Relaxed structures: Zr4Co7Ge6

In Zr4Co7Ge6, one Zr atom in 8 was replaced by Sr, Cd or In. All runs used one cell of 34 atoms, in which the atoms and the lattice relaxed.

Sr substituting for Zr in Zr4Co7Ge6 (Im-3m), 1 in 8, relaxed in r2SCAN:
{"group": "R-3m", "cell": {"a": 11.16, "c": 13.618}, "sites": [["Co", "6c", 0, 0, 0.2483], ["Co", "18f", 0, 0.2471, 0], ["Co", "18g", 0, 0.2597, 0.5], ["Ge", "18h", 0.1055, 0.211, 0.144], ["Ge", "18h", 0.1101, 0.2202, 0.6432], ["Sr", "3b", 0, 0, 0.5], ["Zr", "3a", 0, 0, 0], ["Zr", "9d", 0, 0.5, 0.5], ["Zr", "9e", 0, 0.5, 0]]}

Sr substituting for Zr in Zr4Co7Ge6 (Im-3m), 1 in 8, relaxed in PBEsol:
{"group": "R-3m", "cell": {"a": 11.091, "c": 13.54}, "sites": [["Co", "6c", 0, 0, 0.2486], ["Co", "18f", 0, 0.2475, 0], ["Co", "18g", 0, 0.2592, 0.5], ["Ge", "18h", 0.1052, 0.2103, 0.1443], ["Ge", "18h", 0.1092, 0.2184, 0.6438], ["Sr", "3b", 0, 0, 0.5], ["Zr", "3a", 0, 0, 0], ["Zr", "9d", 0, 0.5, 0.5], ["Zr", "9e", 0, 0.5, 0]]}

Sr substituting for Zr in Zr4Co7Ge6 (Im-3m), 1 in 8, relaxed in HSE06:
{"group": "R-3m", "cell": {"a": 11.106, "c": 13.562}, "sites": [["Co", "6c", 0, 0, 0.2492], ["Co", "18f", 0, 0.2471, 0], ["Co", "18g", 0, 0.2595, 0.5], ["Ge", "18h", 0.1055, 0.211, 0.144], ["Ge", "18h", 0.1101, 0.2202, 0.6431], ["Sr", "3b", 0, 0, 0.5], ["Zr", "3a", 0, 0, 0], ["Zr", "9d", 0, 0.5, 0.5], ["Zr", "9e", 0, 0.5, 0]]}

Cd substituting for Zr in Zr4Co7Ge6 (Im-3m), 1 in 8, relaxed in r2SCAN:
{"group": "R-3m", "cell": {"a": 11.044, "c": 13.619}, "sites": [["Cd", "3a", 0, 0, 0], ["Co", "6c", 0, 0, 0.2549], ["Co", "18f", 0, 0.2521, 0], ["Co", "18g", 0, 0.2506, 0.5], ["Ge", "18h", 0.1059, 0.2117, 0.1431], ["Ge", "18h", 0.1071, 0.2141, 0.6428], ["Zr", "3b", 0, 0, 0.5], ["Zr", "9d", 0, 0.5, 0.5], ["Zr", "9e", 0, 0.5, 0]]}

Cd substituting for Zr in Zr4Co7Ge6 (Im-3m), 1 in 8, relaxed in PBEsol:
{"group": "R-3m", "cell": {"a": 10.98, "c": 13.549}, "sites": [["Cd", "3a", 0, 0, 0], ["Co", "6c", 0, 0, 0.2553], ["Co", "18f", 0, 0.2513, 0], ["Co", "18g", 0, 0.2509, 0.5], ["Ge", "18h", 0.1051, 0.2102, 0.1439], ["Ge", "18h", 0.1067, 0.2135, 0.6429], ["Zr", "3b", 0, 0, 0.5], ["Zr", "9d", 0, 0.5, 0.5], ["Zr", "9e", 0, 0.5, 0]]}

Cd substituting for Zr in Zr4Co7Ge6 (Im-3m), 1 in 8, relaxed in HSE06:
{"group": "R-3m", "cell": {"a": 10.997, "c": 13.554}, "sites": [["Cd", "3a", 0, 0, 0], ["Co", "6c", 0, 0, 0.2539], ["Co", "18f", 0, 0.2535, 0], ["Co", "18g", 0, 0.2504, 0.5], ["Ge", "18h", 0.1061, 0.2123, 0.1425], ["Ge", "18h", 0.1069, 0.2138, 0.643], ["Zr", "3b", 0, 0, 0.5], ["Zr", "9d", 0, 0.5, 0.5], ["Zr", "9e", 0, 0.5, 0]]}

In substituting for Zr in Zr4Co7Ge6 (Im-3m), 1 in 8, relaxed in r2SCAN:
{"group": "R-3m", "cell": {"a": 11.039, "c": 13.656}, "sites": [["Co", "6c", 0, 0, 0.2549], ["Co", "18f", 0, 0.249, 0], ["Co", "18g", 0, 0.2509, 0.5], ["Ge", "18h", 0.1065, 0.2129, 0.1451], ["Ge", "18h", 0.1075, 0.2149, 0.6426], ["In", "3a", 0, 0, 0], ["Zr", "3b", 0, 0, 0.5], ["Zr", "9d", 0, 0.5, 0.5], ["Zr", "9e", 0, 0.5, 0]]}

In substituting for Zr in Zr4Co7Ge6 (Im-3m), 1 in 8, relaxed in PBEsol:
{"group": "R-3m", "cell": {"a": 10.98, "c": 13.584}, "sites": [["Co", "6c", 0, 0, 0.255], ["Co", "18f", 0, 0.2487, 0], ["Co", "18g", 0, 0.251, 0.5], ["Ge", "18h", 0.1059, 0.2119, 0.1458], ["Ge", "18h", 0.1071, 0.2142, 0.6429], ["In", "3a", 0, 0, 0], ["Zr", "3b", 0, 0, 0.5], ["Zr", "9d", 0, 0.5, 0.5], ["Zr", "9e", 0, 0.5, 0]]}

In substituting for Zr in Zr4Co7Ge6 (Im-3m), 1 in 8, relaxed in r2SCAN+SOC:
{"group": "R-3m", "cell": {"a": 11.039, "c": 13.654}, "sites": [["Co", "6c", 0, 0, 0.2548], ["Co", "18f", 0, 0.2491, 0], ["Co", "18g", 0, 0.2509, 0.5], ["Ge", "18h", 0.1065, 0.213, 0.1451], ["Ge", "18h", 0.1075, 0.215, 0.6427], ["In", "3a", 0, 0, 0], ["Zr", "3b", 0, 0, 0.5], ["Zr", "9d", 0, 0.5, 0.5], ["Zr", "9e", 0, 0.5, 0]]}

In substituting for Zr in Zr4Co7Ge6 (Im-3m), 1 in 8, relaxed in HSE06:
{"group": "R-3m", "cell": {"a": 10.992, "c": 13.588}, "sites": [["Co", "6c", 0, 0, 0.2543], ["Co", "18f", 0, 0.2502, 0], ["Co", "18g", 0, 0.2513, 0.5], ["Ge", "18h", 0.1066, 0.2131, 0.1446], ["Ge", "18h", 0.1072, 0.2145, 0.6426], ["In", "3a", 0, 0, 0], ["Zr", "3b", 0, 0, 0.5], ["Zr", "9d", 0, 0.5, 0.5], ["Zr", "9e", 0, 0.5, 0]]}
